Relaxed structures: Ca2RuO4

A uniaxial stress strained Ca2RuO4 along [010]. Positive strain is tensile. Indices refer to the conventional cell of the ordered crystal (Cmce). The atoms and the rest of the lattice relaxed, so that the only stress is the imposed one.

Ca2RuO4 (Cmce), spin-polarized, unstable to distortion according to a learned potential, relaxed in PBEsol (VASP):
{"group": "Cmce", "cell": {"a": 12.448, "b": 5.235, "c": 5.238}, "sites": [["Ca", "8d", 0.1536, 0, 0.5], ["O", "8d", 0.1656, 0, 0], ["O", "8f", 0, 0.1841, 0.3159], ["Ru", "4a", 0, 0, 0]]}

Ca2RuO4 (Cmce), -1.5% uniaxial strain along [010], spin-polarized, relaxed in PBEsol (VASP):
{"group": "Cmce", "cell": {"a": 12.476, "b": 5.157, "c": 5.285}, "sites": [["Ca", "8d", 0.1538, 0, 0.5], ["O", "8d", 0.1655, 0, 0], ["O", "8f", 0, 0.1813, 0.3154], ["Ru", "4a", 0, 0, 0]]}

Ca2RuO4 (Cmce), -0.75% uniaxial strain along [010], spin-polarized, relaxed in PBEsol (VASP):
{"group": "Cmce", "cell": {"a": 12.462, "b": 5.196, "c": 5.261}, "sites": [["Ca", "8d", 0.1537, 0, 0.5], ["O", "8d", 0.1656, 0, 0], ["O", "8f", 0, 0.1827, 0.3157], ["Ru", "4a", 0, 0, 0]]}

Ca2RuO4 (Cmce), +0.75% uniaxial strain along [010], spin-polarized, relaxed in PBEsol (VASP):
{"group": "Cmce", "cell": {"a": 12.434, "b": 5.275, "c": 5.216}, "sites": [["Ca", "8d", 0.1535, 0, 0.5], ["O", "8d", 0.1657, 0, 0], ["O", "8f", 0, 0.1854, 0.684], ["Ru", "4a", 0, 0, 0]]}

Ca2RuO4 (Cmce), +1.5% uniaxial strain along [010], spin-polarized, relaxed in PBEsol (VASP):
{"group": "Cmce", "cell": {"a": 12.421, "b": 5.314, "c": 5.194}, "sites": [["Ca", "8d", 0.1533, 0, 0.5], ["O", "8d", 0.1657, 0, 0], ["O", "8f", 0, 0.1867, 0.6838], ["Ru", "4a", 0, 0, 0]]}

Ca2RuO4 (Cmce), +1.5% uniaxial strain along [010], other dimensions held, spin-polarized, relaxed in PBEsol (VASP):
{"group": "Cmce", "cell": {"a": 12.448, "b": 5.314, "c": 5.238}, "sites": [["Ca", "8d", 0.1531, 0, 0.5], ["O", "8d", 0.1656, 0, 0], ["O", "8f", 0, 0.187, 0.6852], ["Ru", "4a", 0, 0, 0]]}
